Magnetic moments of Sr2ScFeO5 (Ima2)

The starting structure is that of Sr2ScGaO5 (Ima2), with Ga replaced by Fe.

VASP relaxed the atoms and the lattice in PBE+U, with PBE PAW potentials (O, Sc_sv, Fe_pv, Sr_sv), a 520 eV cutoff, Gaussian smearing of 0.05 eV, U = 5.3 eV on Fe d and 4×4×4 k-points along the computed cell's own vectors. r2SCAN was run once at that geometry, with no U, from the same starting spins. The spins are collinear and spin–orbit coupling is left out, so no moment has an orbital part. An atom's moment is the part within a sphere round it, so the atoms' moments needn't add up to the cell's. In a test, such moments on V to Ni lay typically 0.2 to 0.4 μB from measured ordered moments. In a test, a search of spin orders like the one below ended with antiparallel spins for three in four known antiferromagnets, and with parallel ones for seven in eight ferromagnets.

Computing times, on virtual CPUs of a shared Intel Xeon server
Method | k-points | Work | Runs | Total CPU time
PBE+U (VASP) | 4×4×4 | 1 cell of 18 atoms, relaxed | 5 | 94 min
r2SCAN (VASP) | 4×4×4 | 1 cell of 18 atoms, fixed geometry | 1 | 98 min
A total includes any relaxation, mostly from another method's geometry, and further runs for band edges, spin states, other properties or references, whose cells and meshes can differ.

The PBE+U formation energy is against the pure elements, each relaxed by the same method but with no U on Fe. It includes the fitted corrections of Wang et al. (2021) that the Materials Project uses: −0.687 eV for each O and −2.256 eV for each Fe. In a test on known compounds, such values lay typically 0.05 eV per atom from measured enthalpies, and over 0.18 in one case of ten. It doesn't show whether the crystal is stable against other compounds.

The crystal is orthorhombic (Ima2). Its 18-atom cell in POSCAR format:
Sr2ScFeO5
1.0
0 0 5.7757
0 5.9661 0
-7.7008 2.983 2.8878
O Sc Fe Sr
10 2 2 4
Direct
0.2624 0.7659 0.9749
0.2373 0.2341 0.0251
0.7373 0.2408 0.0251
0.7624 0.7592 0.9749
0.3346 0.4242 0.285
0.6196 0.5758 0.715
0.1196 0.2092 0.715
0.8346 0.7908 0.285
0.6091 0.0969 0.5
0.1091 0.9031 0.5
0.4981 0.5 0
0.9981 0 0
0.7843 0.82 0.5
0.2843 0.18 0.5
0.8942 0.4094 0.2216
0.1158 0.5906 0.7784
0.6158 0.131 0.7784
0.3942 0.869 0.2216

Spin moments in μB, in the same order of atoms:
PBE+U: 0.00 0.00 0.00 0.00 −0.16 0.16 −0.16 0.16 0.00 0.00 0.00 0.00 4.15 −4.15 0.00 0.00 0.00 0.00
r2SCAN: 0.00 0.00 0.00 0.00 −0.20 0.20 −0.20 0.20 0.00 0.00 0.00 0.00 3.90 −3.90 0.00 0.00 0.00 0.00

Net spin moment of the 18-atom cell: PBE+U gives 0.00 μB, r2SCAN gives 0.00 μB
Formation energy: PBE+U gives −3.025 eV/atom
Volume: PBE+U gives 14.74 Å³ per atom

In PBE+U the state given has antiparallel spins that cancel, and a gap at the computed k-points. Its spins started with sizes of 5 μB on Fe. The crystal was first relaxed from a start with parallel spins, and one other pattern of signs was then tried at that geometry. That lay 96 meV per atom of Fe below the first state, so it was relaxed in its turn and is the one given. The first had parallel spins, with a net moment of 10.00 μB for this cell. An order that wasn't tried may lie lower. The relaxation kept the symmetry of the atoms and their starting spins. Any distortions of under 0.02 Å were then averaged out.

The measured lattice constant c is 5.7213 Å at 295 K (Marik et al., 2019), while PBE+U gives 5.776 Å. The measured lattice constant b is 5.8965 Å at 295 K (Marik et al., 2019), while PBE+U gives 5.966 Å. The measured lattice constant a is 15.2769 Å at 295 K (Marik et al., 2019), while PBE+U gives 15.402 Å.